Relaxed structures: Ga5N2As3

Hydrostatic pressure was applied to Ga5N2As3. The atoms and the lattice relaxed at each pressure.

Ga5N2As3 (R3m), relaxed in SOGGA (VASP):
{"group": "R3m", "cell": {"a": 3.668, "c": 45.551}, "sites": [["As", "3a", 0, 0, 0.3508], ["As", "3a", 0, 0, 0.7589], ["As", "3a", 0, 0, 0.9425], ["Ga", "3a", 0, 0, 0.1992], ["Ga", "3a", 0, 0, 0.4038], ["Ga", "3a", 0, 0, 0.5862], ["Ga", "3a", 0, 0, 0.8128], ["Ga", "3a", 0, 0, 0.9951], ["N", "3a", 0, 0, 0.1568], ["N", "3a", 0, 0, 0.5439]]}

Ga5N2As3 (R3m), relaxed in r2SCAN+D3(BJ)-ATM (our DFT code):
{"group": "R3m", "cell": {"a": 3.683, "c": 45.327}, "sites": [["As", "3a", 0, 0, 0.0575], ["As", "3a", 0, 0, 0.2415], ["As", "3a", 0, 0, 0.6495], ["Ga", "3a", 0, 0, 0.0046], ["Ga", "3a", 0, 0, 0.1878], ["Ga", "3a", 0, 0, 0.4131], ["Ga", "3a", 0, 0, 0.5962], ["Ga", "3a", 0, 0, 0.8007], ["N", "3a", 0, 0, 0.4558], ["N", "3a", 0, 0, 0.8432]]}

Ga5N2As3 (R3m), relaxed in PBE0+SOC (our DFT code):
{"group": "R3m", "cell": {"a": 3.695, "c": 45.553}, "sites": [["As", "3a", 0, 0, 0.3505], ["As", "3a", 0, 0, 0.7585], ["As", "3a", 0, 0, 0.9425], ["Ga", "3a", 0, 0, 0.1992], ["Ga", "3a", 0, 0, 0.4038], ["Ga", "3a", 0, 0, 0.5867], ["Ga", "3a", 0, 0, 0.8122], ["Ga", "3a", 0, 0, 0.9954], ["N", "3a", 0, 0, 0.157], ["N", "3a", 0, 0, 0.5441]]}

Ga5N2As3 (R3m), relaxed in PBEsol+D3 (SIESTA):
{"group": "R3m", "cell": {"a": 3.69, "c": 45.713}, "sites": [["As", "3a", 0, 0, 0.3508], ["As", "3a", 0, 0, 0.7591], ["As", "3a", 0, 0, 0.9424], ["Ga", "3a", 0, 0, 0.1992], ["Ga", "3a", 0, 0, 0.4039], ["Ga", "3a", 0, 0, 0.5862], ["Ga", "3a", 0, 0, 0.8129], ["Ga", "3a", 0, 0, 0.9951], ["N", "3a", 0, 0, 0.1567], ["N", "3a", 0, 0, 0.5437]]}

Ga5N2As3 (R3m), at 3 GPa, relaxed in r2SCAN (our DFT code):
{"group": "R3m", "cell": {"a": 3.656, "c": 45.079}, "sites": [["As", "3a", 0, 0, 0.3506], ["As", "3a", 0, 0, 0.7586], ["As", "3a", 0, 0, 0.9426], ["Ga", "3a", 0, 0, 0.1993], ["Ga", "3a", 0, 0, 0.4037], ["Ga", "3a", 0, 0, 0.5868], ["Ga", "3a", 0, 0, 0.8122], ["Ga", "3a", 0, 0, 0.9954], ["N", "3a", 0, 0, 0.1567], ["N", "3a", 0, 0, 0.544]]}

Ga5N2As3 (R3m), at 3 GPa, relaxed in PBEsol (our DFT code):
{"group": "R3m", "cell": {"a": 3.639, "c": 45.244}, "sites": [["As", "3a", 0, 0, 0.3509], ["As", "3a", 0, 0, 0.759], ["As", "3a", 0, 0, 0.9426], ["Ga", "3a", 0, 0, 0.1993], ["Ga", "3a", 0, 0, 0.4037], ["Ga", "3a", 0, 0, 0.5863], ["Ga", "3a", 0, 0, 0.8127], ["Ga", "3a", 0, 0, 0.9951], ["N", "3a", 0, 0, 0.1567], ["N", "3a", 0, 0, 0.5438]]}

Ga5N2As3 (R3m), at 3 GPa, relaxed in r2SCAN+D3(BJ)-ATM (our DFT code):
{"group": "R3m", "cell": {"a": 3.643, "c": 44.966}, "sites": [["As", "3a", 0, 0, 0.0574], ["As", "3a", 0, 0, 0.2413], ["As", "3a", 0, 0, 0.6493], ["Ga", "3a", 0, 0, 0.0046], ["Ga", "3a", 0, 0, 0.1878], ["Ga", "3a", 0, 0, 0.4132], ["Ga", "3a", 0, 0, 0.5963], ["Ga", "3a", 0, 0, 0.8007], ["N", "3a", 0, 0, 0.4561], ["N", "3a", 0, 0, 0.8433]]}

Ga5N2As3 (R3m), at 3 GPa, relaxed in HSE06 (our DFT code):
{"group": "R3m", "cell": {"a": 3.657, "c": 45.215}, "sites": [["As", "3a", 0, 0, 0.3507], ["As", "3a", 0, 0, 0.7588], ["As", "3a", 0, 0, 0.9425], ["Ga", "3a", 0, 0, 0.1993], ["Ga", "3a", 0, 0, 0.4038], ["Ga", "3a", 0, 0, 0.5867], ["Ga", "3a", 0, 0, 0.8123], ["Ga", "3a", 0, 0, 0.9953], ["N", "3a", 0, 0, 0.1568], ["N", "3a", 0, 0, 0.5439]]}

Ga5N2As3 (R3m), at 3 GPa, relaxed in PBE0+SOC (our DFT code):
{"group": "R3m", "cell": {"a": 3.654, "c": 45.198}, "sites": [["As", "3a", 0, 0, 0.3507], ["As", "3a", 0, 0, 0.7588], ["As", "3a", 0, 0, 0.9425], ["Ga", "3a", 0, 0, 0.1993], ["Ga", "3a", 0, 0, 0.4038], ["Ga", "3a", 0, 0, 0.5866], ["Ga", "3a", 0, 0, 0.8122], ["Ga", "3a", 0, 0, 0.9953], ["N", "3a", 0, 0, 0.1568], ["N", "3a", 0, 0, 0.5439]]}

Ga5N2As3 (R3m), at 6 GPa, relaxed in r2SCAN (our DFT code):
{"group": "R3m", "cell": {"a": 3.619, "c": 44.763}, "sites": [["As", "3a", 0, 0, 0.3508], ["As", "3a", 0, 0, 0.7588], ["As", "3a", 0, 0, 0.9426], ["Ga", "3a", 0, 0, 0.1994], ["Ga", "3a", 0, 0, 0.4037], ["Ga", "3a", 0, 0, 0.5867], ["Ga", "3a", 0, 0, 0.8123], ["Ga", "3a", 0, 0, 0.9953], ["N", "3a", 0, 0, 0.1566], ["N", "3a", 0, 0, 0.5438]]}

Ga5N2As3 (R3m), at 6 GPa, relaxed in PBEsol (our DFT code):
{"group": "R3m", "cell": {"a": 3.6, "c": 44.933}, "sites": [["As", "3a", 0, 0, 0.0573], ["As", "3a", 0, 0, 0.2407], ["As", "3a", 0, 0, 0.649], ["Ga", "3a", 0, 0, 0.005], ["Ga", "3a", 0, 0, 0.1872], ["Ga", "3a", 0, 0, 0.4139], ["Ga", "3a", 0, 0, 0.5963], ["Ga", "3a", 0, 0, 0.8007], ["N", "3a", 0, 0, 0.4565], ["N", "3a", 0, 0, 0.8434]]}

Ga5N2As3 (R3m), at 6 GPa, relaxed in r2SCAN+D3(BJ)-ATM (our DFT code):
{"group": "R3m", "cell": {"a": 3.607, "c": 44.658}, "sites": [["As", "3a", 0, 0, 0.0574], ["As", "3a", 0, 0, 0.2411], ["As", "3a", 0, 0, 0.6492], ["Ga", "3a", 0, 0, 0.0047], ["Ga", "3a", 0, 0, 0.1877], ["Ga", "3a", 0, 0, 0.4133], ["Ga", "3a", 0, 0, 0.5963], ["Ga", "3a", 0, 0, 0.8006], ["N", "3a", 0, 0, 0.4563], ["N", "3a", 0, 0, 0.8434]]}

Ga5N2As3 (R3m), at 6 GPa, relaxed in HSE06 (our DFT code):
{"group": "R3m", "cell": {"a": 3.62, "c": 44.904}, "sites": [["As", "3a", 0, 0, 0.3508], ["As", "3a", 0, 0, 0.759], ["As", "3a", 0, 0, 0.9426], ["Ga", "3a", 0, 0, 0.1993], ["Ga", "3a", 0, 0, 0.4037], ["Ga", "3a", 0, 0, 0.5865], ["Ga", "3a", 0, 0, 0.8124], ["Ga", "3a", 0, 0, 0.9952], ["N", "3a", 0, 0, 0.1568], ["N", "3a", 0, 0, 0.5437]]}

Ga5N2As3 (R3m), at 6 GPa, relaxed in PBE0+SOC (our DFT code):
{"group": "R3m", "cell": {"a": 3.618, "c": 44.891}, "sites": [["As", "3a", 0, 0, 0.0574], ["As", "3a", 0, 0, 0.241], ["As", "3a", 0, 0, 0.6492], ["Ga", "3a", 0, 0, 0.0048], ["Ga", "3a", 0, 0, 0.1877], ["Ga", "3a", 0, 0, 0.4135], ["Ga", "3a", 0, 0, 0.5963], ["Ga", "3a", 0, 0, 0.8007], ["N", "3a", 0, 0, 0.4563], ["N", "3a", 0, 0, 0.8433]]}

Ga5N2As3 (R3m), at 9 GPa, relaxed in r2SCAN (our DFT code):
{"group": "R3m", "cell": {"a": 3.586, "c": 44.485}, "sites": [["As", "3a", 0, 0, 0.0573], ["As", "3a", 0, 0, 0.241], ["As", "3a", 0, 0, 0.6491], ["Ga", "3a", 0, 0, 0.0048], ["Ga", "3a", 0, 0, 0.1876], ["Ga", "3a", 0, 0, 0.4134], ["Ga", "3a", 0, 0, 0.5963], ["Ga", "3a", 0, 0, 0.8006], ["N", "3a", 0, 0, 0.4564], ["N", "3a", 0, 0, 0.8435]]}

Ga5N2As3 (R3m), at 9 GPa, relaxed in PBEsol (our DFT code):
{"group": "R3m", "cell": {"a": 3.565, "c": 44.665}, "sites": [["As", "3a", 0, 0, 0.3512], ["As", "3a", 0, 0, 0.7595], ["As", "3a", 0, 0, 0.9427], ["Ga", "3a", 0, 0, 0.1994], ["Ga", "3a", 0, 0, 0.4036], ["Ga", "3a", 0, 0, 0.586], ["Ga", "3a", 0, 0, 0.8129], ["Ga", "3a", 0, 0, 0.9948], ["N", "3a", 0, 0, 0.1565], ["N", "3a", 0, 0, 0.5433]]}

Ga5N2As3 (R3m), at 9 GPa, relaxed in r2SCAN+D3(BJ)-ATM (our DFT code):
{"group": "R3m", "cell": {"a": 3.575, "c": 44.392}, "sites": [["As", "3a", 0, 0, 0.0573], ["As", "3a", 0, 0, 0.2409], ["As", "3a", 0, 0, 0.6491], ["Ga", "3a", 0, 0, 0.0048], ["Ga", "3a", 0, 0, 0.1876], ["Ga", "3a", 0, 0, 0.4134], ["Ga", "3a", 0, 0, 0.5964], ["Ga", "3a", 0, 0, 0.8006], ["N", "3a", 0, 0, 0.4565], ["N", "3a", 0, 0, 0.8435]]}

Ga5N2As3 (R3m), at 9 GPa, relaxed in HSE06 (our DFT code):
{"group": "R3m", "cell": {"a": 3.587, "c": 44.632}, "sites": [["As", "3a", 0, 0, 0.3509], ["As", "3a", 0, 0, 0.7592], ["As", "3a", 0, 0, 0.9426], ["Ga", "3a", 0, 0, 0.1994], ["Ga", "3a", 0, 0, 0.4037], ["Ga", "3a", 0, 0, 0.5864], ["Ga", "3a", 0, 0, 0.8125], ["Ga", "3a", 0, 0, 0.9951], ["N", "3a", 0, 0, 0.1567], ["N", "3a", 0, 0, 0.5435]]}

Ga5N2As3 (R3m), at 9 GPa, relaxed in PBE0+SOC (our DFT code):
{"group": "R3m", "cell": {"a": 3.585, "c": 44.622}, "sites": [["As", "3a", 0, 0, 0.351], ["As", "3a", 0, 0, 0.7592], ["As", "3a", 0, 0, 0.9426], ["Ga", "3a", 0, 0, 0.1994], ["Ga", "3a", 0, 0, 0.4037], ["Ga", "3a", 0, 0, 0.5864], ["Ga", "3a", 0, 0, 0.8124], ["Ga", "3a", 0, 0, 0.9951], ["N", "3a", 0, 0, 0.1567], ["N", "3a", 0, 0, 0.5435]]}

Ga5N2As3 (R3m), at 12 GPa, relaxed in r2SCAN (our DFT code):
{"group": "R3m", "cell": {"a": 3.557, "c": 44.241}, "sites": [["As", "3a", 0, 0, 0.0573], ["As", "3a", 0, 0, 0.2408], ["As", "3a", 0, 0, 0.649], ["Ga", "3a", 0, 0, 0.0049], ["Ga", "3a", 0, 0, 0.1875], ["Ga", "3a", 0, 0, 0.4135], ["Ga", "3a", 0, 0, 0.5964], ["Ga", "3a", 0, 0, 0.8005], ["N", "3a", 0, 0, 0.4566], ["N", "3a", 0, 0, 0.8436]]}

Ga5N2As3 (R3m), at 12 GPa, relaxed in PBEsol (our DFT code):
{"group": "R3m", "cell": {"a": 3.535, "c": 44.416}, "sites": [["As", "3a", 0, 0, 0.3513], ["As", "3a", 0, 0, 0.7597], ["As", "3a", 0, 0, 0.9428], ["Ga", "3a", 0, 0, 0.1994], ["Ga", "3a", 0, 0, 0.4036], ["Ga", "3a", 0, 0, 0.5859], ["Ga", "3a", 0, 0, 0.813], ["Ga", "3a", 0, 0, 0.9948], ["N", "3a", 0, 0, 0.1564], ["N", "3a", 0, 0, 0.5431]]}

Ga5N2As3 (R3m), at 12 GPa, relaxed in SOGGA (VASP):
{"group": "R3m", "cell": {"a": 3.522, "c": 44.408}, "sites": [["As", "3a", 0, 0, 0.0573], ["As", "3a", 0, 0, 0.24], ["As", "3a", 0, 0, 0.6486], ["Ga", "3a", 0, 0, 0.0054], ["Ga", "3a", 0, 0, 0.1868], ["Ga", "3a", 0, 0, 0.4144], ["Ga", "3a", 0, 0, 0.5964], ["Ga", "3a", 0, 0, 0.8006], ["N", "3a", 0, 0, 0.457], ["N", "3a", 0, 0, 0.8435]]}

Ga5N2As3 (R3m), at 12 GPa, relaxed in r2SCAN+D3(BJ)-ATM (our DFT code):
{"group": "R3m", "cell": {"a": 3.546, "c": 44.156}, "sites": [["As", "3a", 0, 0, 0.351], ["As", "3a", 0, 0, 0.7593], ["As", "3a", 0, 0, 0.9427], ["Ga", "3a", 0, 0, 0.1995], ["Ga", "3a", 0, 0, 0.4036], ["Ga", "3a", 0, 0, 0.5865], ["Ga", "3a", 0, 0, 0.8125], ["Ga", "3a", 0, 0, 0.9951], ["N", "3a", 0, 0, 0.1564], ["N", "3a", 0, 0, 0.5434]]}

Ga5N2As3 (R3m), at 12 GPa, relaxed in HSE06 (our DFT code):
{"group": "R3m", "cell": {"a": 3.557, "c": 44.389}, "sites": [["As", "3a", 0, 0, 0.0573], ["As", "3a", 0, 0, 0.2406], ["As", "3a", 0, 0, 0.6489], ["Ga", "3a", 0, 0, 0.005], ["Ga", "3a", 0, 0, 0.1875], ["Ga", "3a", 0, 0, 0.4137], ["Ga", "3a", 0, 0, 0.5964], ["Ga", "3a", 0, 0, 0.8006], ["N", "3a", 0, 0, 0.4567], ["N", "3a", 0, 0, 0.8434]]}

Ga5N2As3 (R3m), at 12 GPa, relaxed in PBE0+SOC (our DFT code):
{"group": "R3m", "cell": {"a": 3.555, "c": 44.381}, "sites": [["As", "3a", 0, 0, 0.3511], ["As", "3a", 0, 0, 0.7594], ["As", "3a", 0, 0, 0.9427], ["Ga", "3a", 0, 0, 0.1994], ["Ga", "3a", 0, 0, 0.4036], ["Ga", "3a", 0, 0, 0.5863], ["Ga", "3a", 0, 0, 0.8125], ["Ga", "3a", 0, 0, 0.995], ["N", "3a", 0, 0, 0.1566], ["N", "3a", 0, 0, 0.5433]]}

Ga5N2As3 (R3m), at 12 GPa, relaxed in PBEsol+D3 (SIESTA):
{"group": "R3m", "cell": {"a": 3.537, "c": 44.591}, "sites": [["As", "3a", 0, 0, 0.0574], ["As", "3a", 0, 0, 0.2398], ["As", "3a", 0, 0, 0.6487], ["Ga", "3a", 0, 0, 0.0054], ["Ga", "3a", 0, 0, 0.1866], ["Ga", "3a", 0, 0, 0.4144], ["Ga", "3a", 0, 0, 0.5964], ["Ga", "3a", 0, 0, 0.8006], ["N", "3a", 0, 0, 0.4571], ["N", "3a", 0, 0, 0.8435]]}
